Relaxed structures: YSc4In3N8

Biaxial strain was applied to YSc4In3N8 in the (001) plane. Positive strain is tensile. Indices refer to the conventional cell of the ordered crystal (Pm). The atoms and the rest of the lattice relaxed, so that the only stress is the imposed one.

YSc4In3N8 (Pm), -2% biaxial strain in the (001) plane, relaxed in PBEsol (VASP):
{"group": "Pm", "cell": {"a": 5.518, "b": 3.192, "c": 10.832, "beta": 99.24}, "sites": [["In", "1a", 0.7549, 0, 0.2509], ["In", "1b", 0.4964, 0.5, 0.0013], ["In", "1b", 0.75, 0.5, 0.7493], ["N", "1a", 0.1301, 0, 0.3741], ["N", "1a", 0.3619, 0, 0.1272], ["N", "1a", 0.624, 0, 0.875], ["N", "1a", 0.8924, 0, 0.6208], ["N", "1b", 0.1214, 0.5, 0.8758], ["N", "1b", 0.3567, 0.5, 0.6304], ["N", "1b", 0.6271, 0.5, 0.3738], ["N", "1b", 0.8857, 0.5, 0.1205], ["Sc", "1a", 0.2463, 0, 0.7534], ["Sc", "1a", 0.9959, 0, 0.999], ["Sc", "1b", 0.0063, 0.5, 0.501], ["Sc", "1b", 0.2478, 0.5, 0.2468], ["Y", "1a", 0.5031, 0, 0.5006]]}

YSc4In3N8 (Pm), -1% biaxial strain in the (001) plane, relaxed in PBEsol (VASP):
{"group": "Pm", "cell": {"a": 5.574, "b": 3.224, "c": 10.777, "beta": 99.35}, "sites": [["In", "1a", 0.7556, 0, 0.2513], ["In", "1b", 0.4959, 0.5, 0.0014], ["In", "1b", 0.7503, 0.5, 0.7494], ["N", "1a", 0.1306, 0, 0.3743], ["N", "1a", 0.3613, 0, 0.127], ["N", "1a", 0.6239, 0, 0.875], ["N", "1a", 0.8924, 0, 0.6209], ["N", "1b", 0.1211, 0.5, 0.8758], ["N", "1b", 0.3565, 0.5, 0.6301], ["N", "1b", 0.6275, 0.5, 0.3738], ["N", "1b", 0.8858, 0.5, 0.1206], ["Sc", "1a", 0.2462, 0, 0.7534], ["Sc", "1a", 0.9951, 0, 0.999], ["Sc", "1b", 0.0067, 0.5, 0.5011], ["Sc", "1b", 0.2477, 0.5, 0.2465], ["Y", "1a", 0.5034, 0, 0.5006]]}

YSc4In3N8 (Pm), +1% biaxial strain in the (001) plane, relaxed in PBEsol (VASP):
{"group": "Pm", "cell": {"a": 5.687, "b": 3.29, "c": 10.668, "beta": 99.56}, "sites": [["In", "1a", 0.7573, 0, 0.2521], ["In", "1b", 0.4949, 0.5, 0.0017], ["In", "1b", 0.7511, 0.5, 0.7497], ["N", "1a", 0.1314, 0, 0.3745], ["N", "1a", 0.3598, 0, 0.1266], ["N", "1a", 0.6235, 0, 0.8751], ["N", "1a", 0.8927, 0, 0.621], ["N", "1b", 0.1206, 0.5, 0.8756], ["N", "1b", 0.3562, 0.5, 0.6295], ["N", "1b", 0.6283, 0.5, 0.3738], ["N", "1b", 0.8862, 0.5, 0.1209], ["Sc", "1a", 0.2457, 0, 0.7533], ["Sc", "1a", 0.9933, 0, 0.9987], ["Sc", "1b", 0.0078, 0.5, 0.5013], ["Sc", "1b", 0.2473, 0.5, 0.2457], ["Y", "1a", 0.5039, 0, 0.5004]]}

YSc4In3N8 (Pm), +2% biaxial strain in the (001) plane, relaxed in PBEsol (VASP):
{"group": "Pm", "cell": {"a": 5.743, "b": 3.322, "c": 10.614, "beta": 99.67}, "sites": [["In", "1a", 0.7583, 0, 0.2526], ["In", "1b", 0.4943, 0.5, 0.0018], ["In", "1b", 0.7515, 0.5, 0.7498], ["N", "1a", 0.1318, 0, 0.3747], ["N", "1a", 0.359, 0, 0.1264], ["N", "1a", 0.6233, 0, 0.8752], ["N", "1a", 0.8928, 0, 0.621], ["N", "1b", 0.1203, 0.5, 0.8756], ["N", "1b", 0.3559, 0.5, 0.6292], ["N", "1b", 0.6287, 0.5, 0.3738], ["N", "1b", 0.8865, 0.5, 0.121], ["Sc", "1a", 0.2455, 0, 0.7533], ["Sc", "1a", 0.9923, 0, 0.9986], ["Sc", "1b", 0.0084, 0.5, 0.5014], ["Sc", "1b", 0.247, 0.5, 0.2452], ["Y", "1a", 0.5041, 0, 0.5003]]}

YSc4In3N8 (Pm), +2% biaxial strain in the (001) plane, other dimensions held, relaxed in PBEsol (VASP):
{"group": "Pm", "cell": {"a": 5.743, "b": 3.322, "c": 10.728, "beta": 99.64}, "sites": [["In", "1a", 0.758, 0, 0.2527], ["In", "1b", 0.4945, 0.5, 0.0018], ["In", "1b", 0.7512, 0.5, 0.75], ["N", "1a", 0.1318, 0, 0.3746], ["N", "1a", 0.3591, 0, 0.1265], ["N", "1a", 0.6234, 0, 0.8752], ["N", "1a", 0.8928, 0, 0.621], ["N", "1b", 0.1204, 0.5, 0.8755], ["N", "1b", 0.356, 0.5, 0.6291], ["N", "1b", 0.6287, 0.5, 0.374], ["N", "1b", 0.8866, 0.5, 0.121], ["Sc", "1a", 0.2453, 0, 0.753], ["Sc", "1a", 0.9929, 0, 0.9987], ["Sc", "1b", 0.0086, 0.5, 0.5017], ["Sc", "1b", 0.2466, 0.5, 0.2453], ["Y", "1a", 0.5041, 0, 0.5001]]}
